YTl2BiSe2S2 (P2/m)

This crystal was modelled from YTl2BiS4 (P2/m) by replacing 50% of the S by Se in an ordered pattern.

Method
Structure relaxed by r2SCAN in our DFT code. Also run on that structure: G0W0@PBEsol (VASP). Relaxed separately: PBEsol (our DFT code).

Computing times, on virtual CPUs of a shared AMD EPYC server
Method | k-points | One run
r2SCAN (our DFT code) | 4×6×3 | 58 s on 1 CPU
PBEsol (our DFT code) | 4×6×3 | 27 s on 1 CPU
LAK (VASP) | 4×6×3 | not given
HSE06 (VASP) | 2×3×2 | not given
G0W0@PBEsol (VASP) | 2×4×2 | not given
evGW0@r2SCAN (VASP) | 2×4×2 | not given
One run is the wall time to compute the 8-atom cell from scratch, at fixed geometry with those k-points, plus any analysis of its bands, orbitals and charges, which differs between methods.

The G0W0@PBEsol gap is rough, as its basis and k-mesh aren't fully converged. Spin-orbit coupling is left out of the properties listed below, though the crystal holds Bi and Tl. The formation energy's elemental references include the S8 molecule.

Properties
Property | r2SCAN | G0W0@PBEsol | PBEsol
Band gap (eV) | 0.95 | 1.15 | 0.42
Formation energy (eV/atom) | −1.098 | n/a | −0.933
Volume per atom (Å³) | 28.34 | n/a | 27.12
Bulk modulus (GPa) | n/a | n/a | 46
Harmonic-mean electron mass (m_e) | 0.203 | n/a | 0.174
Harmonic-mean hole mass (m_e) | 0.46 | n/a | 0.40

In r2SCAN the gap is indirect; the valence edge is mainly S p and Se p; the conduction edge is mainly Tl p and Bi p. The self-consistent evGW0@r2SCAN in the program VASP gives a band gap of 1.16 eV. HLE16 in the program VASP disagrees on the band gap, giving 1.78 eV.

Stability
At 0 K, r2SCAN finds a vibration that is very soft or unstable.

Structure
The crystal is monoclinic (P2/m). Its primitive cell in POSCAR format:
YTl2BiSe2S2
1.0
7.2159 0 -0.0105
0 4.1353 0
-2.3977 0 7.6001
S Se Y Tl Bi
2 2 1 2 1
Direct
0.2253 0 0.6935
0.7747 0 0.3065
0.2546 0.5 0.2826
0.7454 0.5 0.7174
0 0.5 0.5
0 0 0
0.5 0.5 0
0.5 0 0.5

Y has 4 S at 2.79 and 2 Se at 2.88 Å; Bi has 2 S at 2.86 and 4 Se at 2.93 Å.